Cubic KSbF6 from first principles

This crystal was derived from NaSbF6 (Fm-3m) by replacing Na by K.

How was it computed?
We optimised the atoms and lattice with plane-wave PBEsol in VASP, keeping the symmetry. We then ran the hybrid HSE06 (PySCF) on the result. For comparison we relaxed it with r2SCAN+SOC (VASP) and the machine-learned potential SevenNet-0.

Computing times, on virtual CPUs of a shared Intel Xeon server
Method | k-points | One run
PBEsol (VASP) | 5×5×5 | not given
r2SCAN+SOC (VASP) | 5×5×5 | not given
HSE06 (PySCF) | 3×3×3 | 6.8 h on 1 CPU
SevenNet-0 | n/a | under 1 s on 1 CPU
One run is the wall time to compute the 8-atom cell from scratch, at fixed geometry with those k-points, plus any analysis of its bands, orbitals and charges, which differs between methods.

What does the calculation predict?
Property | Method and value
Band gap (eV) | PBEsol gives 5.37, HSE06 gives 7.46, r2SCAN+SOC gives 6.45
Formation energy (eV/atom) | PBEsol gives −2.590, SevenNet-0 gives −2.544
Volume per atom (Å³) | PBEsol gives 23.15, r2SCAN+SOC gives 22.84, SevenNet-0 gives 23.72
Mean static permittivity | PBEsol gives 3.2
Bulk modulus (GPa) | PBEsol gives 16, SevenNet-0 gives 7
Harmonic-mean electron mass (m_e) | PBEsol gives 1.109, r2SCAN+SOC gives 1.066

In PBEsol the gap is direct; the valence edge is mainly F p; the conduction edge is mainly F p and Sb s.

What has been measured?
A sample of this composition has been made, with a cell that fits P42/mcm (quoted by Mazej et al., 2007).

What is known of its stability?
At 0 K, PBEsol finds a vibration that is very soft or unstable.

Where are the atoms?
The crystal is cubic (Fm-3m). Its primitive cell in fractional coordinates:
a, b, c = 6.398, 6.398, 6.398 Å; α, β, γ = 60°, 60°, 60°
F 0.7893 0.7893 0.2107
F 0.7893 0.2107 0.7893
F 0.2107 0.2107 0.7893
F 0.2107 0.7893 0.7893
F 0.7893 0.2107 0.2107
F 0.2107 0.7893 0.2107
K 0.5 0.5 0.5
Sb 0 0 0

K has 6 F at 2.62 Å; Sb has 6 F at 1.91 Å.